Relaxed structures: HfSiC2

Films of HfSiC2 with (11-20) faces were cut to different thicknesses. Each has the bulk's composition, and bare surfaces. Indices refer to the conventional cell of the ordered crystal (R3m). The in-plane lattice was held at the bulk's, and all atoms relaxed.

The (11-20) surface of HfSiC2 (R3m), 4.9 Å film, relaxed in PBEsol:
12
Lattice="5.8758 0.0002 0 -1.8302 5.3768 0 0 0 16.2793" pbc="T T F"
Hf 2.908 2.083 6.368
C 0.96 5.346 6.443
C 4.89 2.75 6.68
Si -0.61 4.543 6.848
C 0.167 0.106 8.14
Si 0.035 2.034 8.14
C 1.884 2.626 8.14
Hf 2.133 4.771 8.14
Si -0.61 4.543 9.431
C 4.89 2.75 9.6
C 0.96 5.346 9.836
Hf 2.908 2.083 9.911
